Relaxed structures: Rh4CuAl5

In Rh4CuAl5, one Rh atom in 16 (site 2 of 2) was replaced by Co or Ru. All runs used one cell of 40 atoms, in which the atoms and the lattice relaxed.

Rh4CuAl5 (P4/mmm), relaxed in N12 (VASP):
{"group": "P4/mmm", "cell": {"a": 2.957, "c": 14.928}, "sites": [["Al", "1d", 0.5, 0.5, 0.5], ["Al", "2h", 0.5, 0.5, 0.0992], ["Al", "2h", 0.5, 0.5, 0.2993], ["Cu", "1a", 0, 0, 0], ["Rh", "2g", 0, 0, 0.1986], ["Rh", "2g", 0, 0, 0.4]]}

Rh4CuAl5 (P4/mmm), relaxed in r2SCAN+rVV10 (our DFT code):
{"group": "P4/mmm", "cell": {"a": 2.958, "c": 14.938}, "sites": [["Al", "1d", 0.5, 0.5, 0.5], ["Al", "2h", 0.5, 0.5, 0.099], ["Al", "2h", 0.5, 0.5, 0.2993], ["Cu", "1a", 0, 0, 0], ["Rh", "2g", 0, 0, 0.1987], ["Rh", "2g", 0, 0, 0.4]]}

Rh4CuAl5 (P4/mmm), relaxed in HSE06 (our DFT code):
{"group": "P4/mmm", "cell": {"a": 2.956, "c": 15.001}, "sites": [["Al", "1d", 0.5, 0.5, 0.5], ["Al", "2h", 0.5, 0.5, 0.1011], ["Al", "2h", 0.5, 0.5, 0.3002], ["Cu", "1a", 0, 0, 0], ["Rh", "2g", 0, 0, 0.2002], ["Rh", "2g", 0, 0, 0.4006]]}

Co substituting for Rh (site 2 of 2) in Rh4CuAl5 (P4/mmm), 1 in 16, relaxed in r2SCAN (our DFT code):
{"group": "I4mm", "cell": {"a": 5.914, "c": 29.891}, "sites": [["Al", "8c", 0.2464, 0.2464, 0.1506], ["Al", "8c", 0.2466, 0.2466, 0.2491], ["Al", "8c", 0.2494, 0.2494, 0.55], ["Al", "8c", 0.2495, 0.2495, 0.8499], ["Al", "8c", 0.25, 0.25, 0.4504], ["Co", "2a", 0, 0, 0.2001], ["Cu", "2a", 0, 0, 0.0003], ["Cu", "2a", 0, 0, 0.5002], ["Cu", "4b", 0, 0.5, 0.0002], ["Rh", "2a", 0, 0, 0.0999], ["Rh", "2a", 0, 0, 0.2994], ["Rh", "2a", 0, 0, 0.4003], ["Rh", "2a", 0, 0, 0.6002], ["Rh", "2a", 0, 0, 0.7], ["Rh", "2a", 0, 0, 0.7992], ["Rh", "2a", 0, 0, 0.9005], ["Rh", "4b", 0, 0.5, 0.0998], ["Rh", "4b", 0, 0.5, 0.2], ["Rh", "4b", 0, 0.5, 0.2995], ["Rh", "4b", 0, 0.5, 0.4005]]}

Co substituting for Rh (site 2 of 2) in Rh4CuAl5 (P4/mmm), 1 in 16, relaxed in PBEsol (our DFT code):
{"group": "I4mm", "cell": {"a": 5.903, "c": 29.846}, "sites": [["Al", "8c", 0.2462, 0.2462, 0.1507], ["Al", "8c", 0.2464, 0.2464, 0.2491], ["Al", "8c", 0.2492, 0.2492, 0.55], ["Al", "8c", 0.2494, 0.2494, 0.8498], ["Al", "8c", 0.25, 0.25, 0.4504], ["Co", "2a", 0, 0, 0.2001], ["Cu", "2a", 0, 0, 0.0003], ["Cu", "2a", 0, 0, 0.5001], ["Cu", "4b", 0, 0.5, 0.0003], ["Rh", "2a", 0, 0, 0.0996], ["Rh", "2a", 0, 0, 0.2995], ["Rh", "2a", 0, 0, 0.4003], ["Rh", "2a", 0, 0, 0.6003], ["Rh", "2a", 0, 0, 0.7], ["Rh", "2a", 0, 0, 0.7991], ["Rh", "2a", 0, 0, 0.9005], ["Rh", "4b", 0, 0.5, 0.0998], ["Rh", "4b", 0, 0.5, 0.2], ["Rh", "4b", 0, 0.5, 0.2995], ["Rh", "4b", 0, 0.5, 0.4004]]}

Co substituting for Rh (site 2 of 2) in Rh4CuAl5 (P4/mmm), 1 in 16, relaxed in N12 (VASP):
{"group": "I4mm", "cell": {"a": 5.89, "c": 29.921}, "sites": [["Al", "8c", 0.2458, 0.2458, 0.1511], ["Al", "8c", 0.2461, 0.2461, 0.249], ["Al", "8c", 0.2492, 0.2492, 0.5499], ["Al", "8c", 0.2494, 0.2494, 0.8495], ["Al", "8c", 0.25, 0.25, 0.9506], ["Co", "2a", 0, 0, 0.2003], ["Cu", "2a", 0, 0, 0.0004], ["Cu", "2a", 0, 0, 0.5001], ["Cu", "4b", 0, 0.5, 0.0002], ["Rh", "2a", 0, 0, 0.0999], ["Rh", "2a", 0, 0, 0.2993], ["Rh", "2a", 0, 0, 0.4003], ["Rh", "2a", 0, 0, 0.6005], ["Rh", "2a", 0, 0, 0.7001], ["Rh", "2a", 0, 0, 0.7989], ["Rh", "2a", 0, 0, 0.9004], ["Rh", "4b", 0, 0.5, 0.0998], ["Rh", "4b", 0, 0.5, 0.2001], ["Rh", "4b", 0, 0.5, 0.2995], ["Rh", "4b", 0, 0.5, 0.4004]]}

Co substituting for Rh (site 2 of 2) in Rh4CuAl5 (P4/mmm), 1 in 16, relaxed in r2SCAN+rVV10 (our DFT code):
{"group": "I4mm", "cell": {"a": 5.901, "c": 29.817}, "sites": [["Al", "8c", 0.2464, 0.2464, 0.1506], ["Al", "8c", 0.2466, 0.2466, 0.2491], ["Al", "8c", 0.2493, 0.2493, 0.5499], ["Al", "8c", 0.2495, 0.2495, 0.8499], ["Al", "8c", 0.25, 0.25, 0.4505], ["Co", "2a", 0, 0, 0.2001], ["Cu", "2a", 0, 0, 0.0003], ["Cu", "2a", 0, 0, 0.5001], ["Cu", "4b", 0, 0.5, 0.0002], ["Rh", "2a", 0, 0, 0.0998], ["Rh", "2a", 0, 0, 0.2994], ["Rh", "2a", 0, 0, 0.4003], ["Rh", "2a", 0, 0, 0.6002], ["Rh", "2a", 0, 0, 0.7], ["Rh", "2a", 0, 0, 0.7992], ["Rh", "2a", 0, 0, 0.9005], ["Rh", "4b", 0, 0.5, 0.0998], ["Rh", "4b", 0, 0.5, 0.2], ["Rh", "4b", 0, 0.5, 0.2996], ["Rh", "4b", 0, 0.5, 0.4005]]}

Co substituting for Rh (site 2 of 2) in Rh4CuAl5 (P4/mmm), 1 in 16, relaxed in HSE06 (our DFT code):
{"group": "I4mm", "cell": {"a": 5.896, "c": 29.975}, "sites": [["Al", "8c", 0.247, 0.247, 0.151], ["Al", "8c", 0.2471, 0.2471, 0.2492], ["Al", "8c", 0.2496, 0.2496, 0.551], ["Al", "8c", 0.2496, 0.2496, 0.8494], ["Al", "8c", 0.2499, 0.2499, 0.4494], ["Co", "2a", 0, 0, 0.2004], ["Cu", "2a", 0, 0, 0.0003], ["Cu", "2a", 0, 0, 0.5002], ["Cu", "4b", 0, 0.5, 0.0002], ["Rh", "2a", 0, 0, 0.101], ["Rh", "2a", 0, 0, 0.2988], ["Rh", "2a", 0, 0, 0.3994], ["Rh", "2a", 0, 0, 0.6008], ["Rh", "2a", 0, 0, 0.7003], ["Rh", "2a", 0, 0, 0.7991], ["Rh", "2a", 0, 0, 0.8997], ["Rh", "4b", 0, 0.5, 0.1005], ["Rh", "4b", 0, 0.5, 0.2003], ["Rh", "4b", 0, 0.5, 0.2993], ["Rh", "4b", 0, 0.5, 0.3997]]}

Ru substituting for Rh (site 2 of 2) in Rh4CuAl5 (P4/mmm), 1 in 16, relaxed in r2SCAN (our DFT code):
{"group": "I4mm", "cell": {"a": 5.932, "c": 29.892}, "sites": [["Al", "8c", 0.2478, 0.2478, 0.1502], ["Al", "8c", 0.2479, 0.2479, 0.2494], ["Al", "8c", 0.2492, 0.2492, 0.5497], ["Al", "8c", 0.2497, 0.2497, 0.8501], ["Al", "8c", 0.2498, 0.2498, 0.9506], ["Cu", "2a", 0, 0, 0.0006], ["Cu", "2a", 0, 0, 0.4999], ["Cu", "4b", 0, 0.5, 0.0001], ["Rh", "2a", 0, 0, 0.0986], ["Rh", "2a", 0, 0, 0.3006], ["Rh", "2a", 0, 0, 0.4007], ["Rh", "2a", 0, 0, 0.6], ["Rh", "2a", 0, 0, 0.7], ["Rh", "2a", 0, 0, 0.7995], ["Rh", "2a", 0, 0, 0.9005], ["Rh", "4b", 0, 0.5, 0.0991], ["Rh", "4b", 0, 0.5, 0.1999], ["Rh", "4b", 0, 0.5, 0.3001], ["Rh", "4b", 0, 0.5, 0.4007], ["Ru", "2a", 0, 0, 0.1999]]}

Ru substituting for Rh (site 2 of 2) in Rh4CuAl5 (P4/mmm), 1 in 16, relaxed in PBEsol (our DFT code):
{"group": "I4mm", "cell": {"a": 5.92, "c": 29.847}, "sites": [["Al", "8c", 0.2479, 0.2479, 0.1502], ["Al", "8c", 0.248, 0.248, 0.2494], ["Al", "8c", 0.2492, 0.2492, 0.5497], ["Al", "8c", 0.2497, 0.2497, 0.8501], ["Al", "8c", 0.2498, 0.2498, 0.9506], ["Cu", "2a", 0, 0, 0.0006], ["Cu", "2a", 0, 0, 0.4998], ["Cu", "4b", 0, 0.5, 0.0001], ["Rh", "2a", 0, 0, 0.0986], ["Rh", "2a", 0, 0, 0.3006], ["Rh", "2a", 0, 0, 0.4007], ["Rh", "2a", 0, 0, 0.6], ["Rh", "2a", 0, 0, 0.7], ["Rh", "2a", 0, 0, 0.7994], ["Rh", "2a", 0, 0, 0.9005], ["Rh", "4b", 0, 0.5, 0.0992], ["Rh", "4b", 0, 0.5, 0.1999], ["Rh", "4b", 0, 0.5, 0.3001], ["Rh", "4b", 0, 0.5, 0.4007], ["Ru", "2a", 0, 0, 0.1999]]}

Ru substituting for Rh (site 2 of 2) in Rh4CuAl5 (P4/mmm), 1 in 16, relaxed in N12 (VASP):
{"group": "I4mm", "cell": {"a": 5.919, "c": 29.805}, "sites": [["Al", "8c", 0.2481, 0.2481, 0.2494], ["Al", "8c", 0.2482, 0.2482, 0.1501], ["Al", "8c", 0.2495, 0.2495, 0.5497], ["Al", "8c", 0.2497, 0.2497, 0.8502], ["Al", "8c", 0.25, 0.25, 0.4505], ["Cu", "2a", 0, 0, 0.0002], ["Cu", "2a", 0, 0, 0.5001], ["Cu", "4b", 0, 0.5, 0.0001], ["Rh", "2a", 0, 0, 0.0986], ["Rh", "2a", 0, 0, 0.3006], ["Rh", "2a", 0, 0, 0.4008], ["Rh", "2a", 0, 0, 0.5999], ["Rh", "2a", 0, 0, 0.6999], ["Rh", "2a", 0, 0, 0.7995], ["Rh", "2a", 0, 0, 0.9006], ["Rh", "4b", 0, 0.5, 0.0992], ["Rh", "4b", 0, 0.5, 0.1999], ["Rh", "4b", 0, 0.5, 0.3], ["Rh", "4b", 0, 0.5, 0.4007], ["Ru", "2a", 0, 0, 0.1999]]}

Ru substituting for Rh (site 2 of 2) in Rh4CuAl5 (P4/mmm), 1 in 16, relaxed in r2SCAN+rVV10 (our DFT code):
{"group": "I4mm", "cell": {"a": 5.92, "c": 29.803}, "sites": [["Al", "8c", 0.2478, 0.2478, 0.1502], ["Al", "8c", 0.248, 0.248, 0.2494], ["Al", "8c", 0.2492, 0.2492, 0.5496], ["Al", "8c", 0.2497, 0.2497, 0.8502], ["Al", "8c", 0.2499, 0.2499, 0.9506], ["Cu", "2a", 0, 0, 0.0006], ["Cu", "2a", 0, 0, 0.4999], ["Cu", "4b", 0, 0.5, 0.0001], ["Rh", "2a", 0, 0, 0.0985], ["Rh", "2a", 0, 0, 0.3006], ["Rh", "2a", 0, 0, 0.4007], ["Rh", "2a", 0, 0, 0.5999], ["Rh", "2a", 0, 0, 0.6999], ["Rh", "2a", 0, 0, 0.7995], ["Rh", "2a", 0, 0, 0.9006], ["Rh", "4b", 0, 0.5, 0.0991], ["Rh", "4b", 0, 0.5, 0.1999], ["Rh", "4b", 0, 0.5, 0.3001], ["Rh", "4b", 0, 0.5, 0.4008], ["Ru", "2a", 0, 0, 0.1999]]}

Ru substituting for Rh (site 2 of 2) in Rh4CuAl5 (P4/mmm), 1 in 16, relaxed in HSE06 (our DFT code):
{"group": "I4mm", "cell": {"a": 5.917, "c": 29.928}, "sites": [["Al", "8c", 0.2475, 0.2475, 0.1507], ["Al", "8c", 0.2476, 0.2476, 0.2493], ["Al", "8c", 0.2491, 0.2491, 0.5507], ["Al", "8c", 0.2497, 0.2497, 0.9496], ["Al", "8c", 0.2498, 0.2498, 0.8496], ["Cu", "2a", 0, 0, 0.0008], ["Cu", "2a", 0, 0, 0.4998], ["Cu", "4b", 0, 0.5, 0.0001], ["Rh", "2a", 0, 0, 0.0992], ["Rh", "2a", 0, 0, 0.3004], ["Rh", "2a", 0, 0, 0.4], ["Rh", "2a", 0, 0, 0.6008], ["Rh", "2a", 0, 0, 0.7002], ["Rh", "2a", 0, 0, 0.7992], ["Rh", "2a", 0, 0, 0.8997], ["Rh", "4b", 0, 0.5, 0.0998], ["Rh", "4b", 0, 0.5, 0.2002], ["Rh", "4b", 0, 0.5, 0.2999], ["Rh", "4b", 0, 0.5, 0.4], ["Ru", "2a", 0, 0, 0.2001]]}
